SrAlAgSn2 (I-4m2)

This crystal was built from SrMgAgSn2 (I-4m2) by replacing Mg by Al.

Method
Our DFT code relaxed the cell in r2SCAN, with our DFT code's soft PAW datasets, plane waves to 500 eV, Gaussian smearing of 0.1 eV. A copy was also relaxed with PBEsol (our DFT code).

Computing times, on virtual CPUs of a shared AMD EPYC server
Method | k-points | One run
r2SCAN (our DFT code) | 9×9×9 | 55 s on 1 CPU
PBEsol (our DFT code) | 9×9×9 | 38 s on 1 CPU
MS0 (VASP) | 9×9×9 | not given
r2SCAN+D3(BJ) (our DFT code) | 9×9×9 | 52 s on 1 CPU
HSE06 (our DFT code) | 7×7×7 | 60 s on 4 CPUs
One run is the wall time to compute the 5-atom cell from scratch, at fixed geometry with those k-points, plus any analysis of its bands, orbitals and charges, which differs between methods.

A machine-learned potential finds that this structure, once disturbed, distorts and gains at least 44 meV per atom. The plasma energy is the unscreened one, from the bands' slopes on the Fermi surface, which was sampled on a fine grid of its own, and not on the k-mesh. It is not the plasmon's energy, which is shifted by transitions between bands. Among metals that have been measured, Drude fits to optical data mostly come within 10% of such values for simple and noble metals. They are up to about 40% lower for transition metals and their compounds, and lower still for strongly correlated ones. The mean over directions is a root mean square. The product ρλ of resistivity and mean free path follows from the Fermi surface alone, which was sampled on a fine grid of its own, and not on the k-mesh. It assumes one mean free path λ for all electrons, and gives neither ρ nor λ by itself. The smaller it is, the less resistivity a thin film's or wire's surfaces add. As a guide to real films it is rough: among metals that have been measured, fits to resistivity against thickness match it for some, and are larger for most, at times tenfold. The mean over directions is a harmonic one, and can be far from the value in any one direction: here the values in the basal plane and along c differ by a factor of up to 1.6.

Structure
The crystal is tetragonal, I-4m2 (No. 119), with a = 4.713 Å, c = 11.678 Å. Its sites are Al 2c (0, 1/2, 1/4); Sr 2a (0, 0, 0); Ag 2d (1/2, 0, 1/4); Sn 4e (0, 0, 0.3784).

Properties
Method | Formation energy (eV/atom) | Volume per atom (Å³) | Drude plasma energy (mean over directions), in eV | Resistivity times mean free path, ρλ (mean over directions), in 10⁻¹⁶ Ω m²
r2SCAN | −0.314 | 25.94 | 3.41 | 27.8
PBEsol | −0.319 | 25.25 | 3.56 | 24.5

It has no band gap in r2SCAN. It has none in HSE06 either.

Stability
At 0 K, PBEsol finds it unstable, with imaginary vibration at the zone centre (down to 76i cm⁻¹).